Trigonal In2CuAu3Sn3 from first principles

The starting structure is that of AuIn2 (Fm-3m), with 1/2 of the In replaced by Sn and 1/6 of the In replaced by Cu in one ordered arrangement.

Structure relaxed by r2SCAN in our DFT code. Relaxed separately: the machine-learned potential PET-MAD-S 1.6.

Computing times, on virtual CPUs of a shared AMD EPYC server
Method | k-points | One run
r2SCAN (our DFT code) | 8×8×3 | 77 s on 1 CPU
r2SCAN (VASP) | 8×8×3 | not given
r2SCAN+SOC (our DFT code) | 8×8×3 | 67 s on 2 CPUs
HSE06 (our DFT code) | 8×8×3 | 62 s on 8 CPUs
PET-MAD-S 1.6 | n/a | under 1 s on 1 CPU
One run is the wall time to compute the 9-atom cell from scratch, at fixed geometry with those k-points, plus any analysis of its bands, orbitals and charges, which differs between methods.

The density of states is a broadened average over interpolated bands, and can be 20% or more from the value at the Fermi level itself.

data_In2CuAu3Sn3
_symmetry_space_group_name_H-M 'P3m1'
_symmetry_Int_Tables_number 156
_cell_length_a 4.609
_cell_length_b 4.609
_cell_length_c 11.189
_cell_angle_alpha 90
_cell_angle_beta 90
_cell_angle_gamma 120
loop_
_atom_site_label
_atom_site_fract_x
_atom_site_fract_y
_atom_site_fract_z
Cu1 0.6667 0.3333 0.4091
In1 0 0 0.7453
In2 0.3333 0.6667 0.0877
Sn1 0.6667 0.3333 0.915
Sn2 0.3333 0.6667 0.5725
Sn3 0 0 0.2738
Au1 0 0 0.006
Au2 0.6667 0.3333 0.6561
Au3 0.3333 0.6667 0.3346

At 0 K, PET-MAD-S 1.6 finds almost no stiffness against one strain.

Property | Method and value
Formation energy (eV/atom) | r2SCAN gives −0.120, PET-MAD-S 1.6 gives −0.125
Volume per atom (Å³) | r2SCAN gives 22.87, PET-MAD-S 1.6 gives 22.74
Density of states at E_F (states/eV per atom) | r2SCAN gives 0.32

It has no band gap in r2SCAN. It has none in HSE06 either.